Relaxed structures: GaAl2B2N5

In GaAl2B2N5, one Ga atom in 4 was replaced by Si, Ge or Cd. All runs used one cell of 40 atoms, in which the atoms and the lattice relaxed.

Si substituting for Ga in GaAl2B2N5 (R3m), 1 in 4, relaxed in PBEsol:
{"group": "R3m", "cell": {"a": 5.815, "c": 35.72}, "sites": [["Al", "3a", 0, 0, 0.0031], ["Al", "3a", 0, 0, 0.5969], ["Al", "9b", 0, 0.5, 0.0022], ["Al", "9b", 0.002, 0.501, 0.5971], ["B", "3a", 0, 0, 0.2019], ["B", "3a", 0, 0, 0.4026], ["B", "9b", 0.009, 0.5045, 0.4026], ["B", "9b", 0.0172, 0.5086, 0.2011], ["Ga", "9b", 0.0011, 0.5005, 0.8008], ["N", "3a", 0, 0, 0.0567], ["N", "3a", 0, 0, 0.2436], ["N", "3a", 0, 0, 0.4446], ["N", "3a", 0, 0, 0.6487], ["N", "3a", 0, 0, 0.8492], ["N", "9b", 0.001, 0.5005, 0.6491], ["N", "9b", 0.0199, 0.51, 0.4459], ["N", "9b", 0.1672, 0.3343, 0.5763], ["N", "9b", 0.1688, 0.3376, 0.3886], ["N", "9b", 0.171, 0.342, 0.1874], ["Si", "3a", 0, 0, 0.7994]]}

Ge substituting for Ga in GaAl2B2N5 (R3m), 1 in 4, relaxed in PBEsol:
{"group": "R3m", "cell": {"a": 5.83, "c": 35.887}, "sites": [["Al", "3a", 0, 0, 0.4026], ["Al", "3a", 0, 0, 0.9977], ["Al", "9b", 0.1669, 0.3337, 0.3312], ["Al", "9b", 0.1674, 0.3348, 0.7361], ["B", "3a", 0, 0, 0.5975], ["B", "3a", 0, 0, 0.7979], ["B", "9b", 0.1689, 0.3377, 0.9314], ["B", "9b", 0.1737, 0.3474, 0.1316], ["Ga", "9b", 0.0014, 0.5007, 0.1992], ["Ge", "3a", 0, 0, 0.2002], ["N", "3a", 0, 0, 0.1477], ["N", "3a", 0, 0, 0.351], ["N", "3a", 0, 0, 0.5556], ["N", "3a", 0, 0, 0.7563], ["N", "3a", 0, 0, 0.9445], ["N", "9b", 0.0028, 0.5014, 0.9449], ["N", "9b", 0.0062, 0.5031, 0.1459], ["N", "9b", 0.1667, 0.3334, 0.6843], ["N", "9b", 0.1669, 0.3338, 0.0899], ["N", "9b", 0.1692, 0.3383, 0.8885]]}

Cd substituting for Ga in GaAl2B2N5 (R3m), 1 in 4, relaxed in PBEsol:
{"group": "R3m", "cell": {"a": 5.841, "c": 36.394}, "sites": [["Al", "3a", 0, 0, 0.4014], ["Al", "3a", 0, 0, 0.9994], ["Al", "9b", 0.0016, 0.5008, 0.4027], ["Al", "9b", 0.1675, 0.3349, 0.3311], ["B", "3a", 0, 0, 0.5977], ["B", "3a", 0, 0, 0.7984], ["B", "9b", 0.0054, 0.5027, 0.5987], ["B", "9b", 0.0071, 0.5036, 0.7966], ["Cd", "3a", 0, 0, 0.1966], ["Ga", "9b", 0.0009, 0.5004, 0.1997], ["N", "3a", 0, 0, 0.1403], ["N", "3a", 0, 0, 0.3502], ["N", "3a", 0, 0, 0.5557], ["N", "3a", 0, 0, 0.7564], ["N", "3a", 0, 0, 0.9479], ["N", "9b", 0.0019, 0.501, 0.3517], ["N", "9b", 0.0218, 0.5109, 0.5583], ["N", "9b", 0.1685, 0.337, 0.0883], ["N", "9b", 0.1686, 0.3372, 0.2791], ["N", "9b", 0.1688, 0.3376, 0.4792]]}
